Relaxed structures: Cs2MgCdP2

One point defect at a time was put into Cs2MgCdP2: P vacancy; Cs interstitial; F interstitial. The perfect cell has 24 atoms. Its lattice was held, and the atoms relaxed.

A neutral P vacancy in Cs2MgCdP2 (P-4m2), 24-atom cell, spin-polarized, relaxed in r2SCAN:
23
Lattice="-9.0445 0 0 0 -9.0445 0 4.5222 -4.5222 8.6822" pbc="T T T"
Mg -4.522 -8.965 0.117
Cd -6.806 -6.783 0.053
Cd -2.238 -6.783 0.053
Mg -4.522 -4.601 0.117
P -6.785 -9.054 1.454
P -2.259 -9.054 1.454
P -6.785 -4.513 1.454
P -2.259 -4.513 1.454
Cs 0 -6.783 3.037
Cs -4.522 -2.261 3.022
Cs 0 -2.261 2.993
Cs -4.522 -6.783 3.137
Cs -2.306 -9.115 5.641
Cs 2.306 -9.115 5.641
Cs -2.306 -4.452 5.641
Cs 2.306 -4.452 5.641
P -4.522 -6.783 7.229
P -4.522 -11.306 7.261
P 0 -11.306 7.257
Cd -2.039 -6.783 8.493
Cd 2.039 -6.783 8.493
Mg -4.522 -8.981 8.68
Mg -4.522 -4.585 8.68

A neutral P vacancy in Cs2MgCdP2 (P-4m2), 24-atom cell, spin-polarized, relaxed in PBEsol:
23
Lattice="-8.9254 0 0 0 -8.9254 0 4.4627 -4.4627 8.5381" pbc="T T T"
Cd -6.708 -6.694 0.044
Cd -2.217 -6.694 0.044
Mg -4.463 -8.876 0.089
Mg -4.463 -4.512 0.089
P -6.699 -8.935 1.466
P -2.226 -8.935 1.466
P -6.699 -4.453 1.466
P -2.226 -4.453 1.466
Cs 0 -6.694 2.977
Cs -4.463 -2.231 2.962
Cs 0 -2.231 2.958
Cs -4.463 -6.694 3.064
Cs -2.281 -8.991 5.549
Cs 2.281 -8.991 5.549
Cs -2.281 -4.397 5.549
Cs 2.281 -4.397 5.549
P -4.463 -11.157 7.101
P 0 -11.157 7.091
P -4.463 -6.694 7.066
Cd -2.053 -6.694 8.385
Cd 2.053 -6.694 8.385
Mg -4.463 -8.872 8.536
Mg -4.463 -4.516 8.536

A neutral Cs interstitial in Cs2MgCdP2 (P-4m2), 24-atom cell, relaxed in r2SCAN:
{"group": "I-4m2", "cell": {"a": 9.044, "c": 17.364}, "sites": [["Cd", "2a", 0, 0, 0], ["Cd", "2b", 0, 0, 0.5], ["Cd", "4f", 0, 0.5, 0.0145], ["Cs", "2c", 0, 0.5, 0.25], ["Cs", "8i", 0, 0.1925, 0.1616], ["Cs", "8i", 0, 0.258, 0.6767], ["Mg", "8g", 0.2427, 0.2427, 0.5], ["P", "8i", 0, 0.244, 0.4096], ["P", "8i", 0, 0.2617, 0.9263]]}

A neutral Cs interstitial in Cs2MgCdP2 (P-4m2), 24-atom cell, relaxed in PBEsol:
{"group": "I-4m2", "cell": {"a": 8.925, "c": 17.076}, "sites": [["Cd", "2a", 0, 0, 0], ["Cd", "2b", 0, 0, 0.5], ["Cd", "4f", 0, 0.5, 0.0155], ["Cs", "2c", 0, 0.5, 0.25], ["Cs", "8i", 0, 0.1922, 0.1617], ["Cs", "8i", 0, 0.2586, 0.6767], ["Mg", "8g", 0.2422, 0.2422, 0.5], ["P", "8i", 0, 0.2435, 0.4067], ["P", "8i", 0, 0.2625, 0.9244]]}

A neutral F interstitial in Cs2MgCdP2 (P-4m2), 24-atom cell, relaxed in r2SCAN:
{"group": "I-4m2", "cell": {"a": 9.044, "c": 17.364}, "sites": [["Cd", "2a", 0, 0, 0], ["Cd", "2b", 0, 0, 0.5], ["Cd", "4f", 0, 0.5, 0.003], ["Cs", "8i", 0, 0.2435, 0.1779], ["Cs", "8i", 0, 0.2496, 0.676], ["F", "2c", 0, 0.5, 0.25], ["Mg", "8g", 0.2486, 0.2486, 0.5], ["P", "8i", 0, 0.2465, 0.417], ["P", "8i", 0, 0.2534, 0.9188]]}

A neutral F interstitial in Cs2MgCdP2 (P-4m2), 24-atom cell, relaxed in PBEsol:
{"group": "I-4m2", "cell": {"a": 8.925, "c": 17.076}, "sites": [["Cd", "2a", 0, 0, 0], ["Cd", "2b", 0, 0, 0.5], ["Cd", "4f", 0, 0.5, 0.0031], ["Cs", "8i", 0, 0.2429, 0.1776], ["Cs", "8i", 0, 0.2503, 0.6758], ["F", "2c", 0, 0.5, 0.25], ["Mg", "8g", 0.2484, 0.2484, 0.5], ["P", "8i", 0, 0.2464, 0.4143], ["P", "8i", 0, 0.2535, 0.9166]]}
